Lu4Se5S (P-1)

Lu4Se5S was derived from Y2Se3 (C2/c) by replacing 16.7% of the Se by S in an ordered pattern, then replacing Y by Lu.

Structure relaxed by PBEsol in our DFT code. Also run on that structure: the hybrid HSE06 (our DFT code). Relaxed separately: the machine-learned potential PET-MAD-S 1.6.

Computing times, on virtual CPUs of a shared Intel Xeon server
Method | k-points | One run
PBEsol (our DFT code) | 5×5×4 | 3.3 min on 1 CPU
r2SCAN (our DFT code) | 5×5×4 | 2.6 min on 1 CPU
SCAN+rVV10 (VASP) | 5×5×4 | not given
TPSSh (VASP) | 3×3×2 | not given
HSE06 (our DFT code) | 3×3×3 | 2.5 min on 2 CPUs
PET-MAD-S 1.6 | n/a | under 1 s on 1 CPU
One run is the wall time to compute the 10-atom cell from scratch, at fixed geometry with those k-points, plus any analysis of its bands, orbitals and charges, which differs between methods. Semilocal runs correct the energies, forces and stresses of HSE06 (our DFT code) for a coarse k-mesh, and a single run's time leaves them out.

The formation energy's elemental references include the S8 molecule. The HSE06 k-mesh is coarse, which can put its gap about 0.05 eV off.

The crystal is triclinic (P-1). Its primitive cell in extended XYZ format, in Å:
10
Lattice="3.3929 -5.8251 -0.0173 3.4272 5.8456 0.0431 -2.2264 0.0264 6.3438" pbc="T T T"
S 0.6 2.936 3.193
Se 1.696 -2.913 -0.009
Se 2.841 -0.946 6.326
Se 1.753 0.993 0.044
Se 0.631 -0.961 3.177
Se 3.963 1.008 3.193
Lu 1.77 -2.937 4.73
Lu 2.824 2.984 1.639
Lu 1.715 1.084 4.749
Lu 2.879 -1.037 1.62

Lu has 1 S at 2.66 to 2.71 and 5 Se at 2.73 to 2.81 Å.

At 0 K, PBEsol finds no imaginary vibration at the zone centre.

Band gap (eV): PBEsol gives 0.93, HSE06 gives 1.81
Formation energy (eV/atom): PBEsol gives −1.817, PET-MAD-S 1.6 gives −2.110
Volume per atom (Å³): PBEsol gives 25.28, PET-MAD-S 1.6 gives 26.01
Bulk modulus (GPa): PBEsol gives 52, PET-MAD-S 1.6 gives 51
Harmonic-mean electron mass (m_e): HSE06 gives 0.361
Harmonic-mean hole mass (m_e): PBEsol gives 0.33, HSE06 gives 0.35

In PBEsol the gap is indirect; the valence edge is mainly Se p; the conduction edge is mainly Lu d.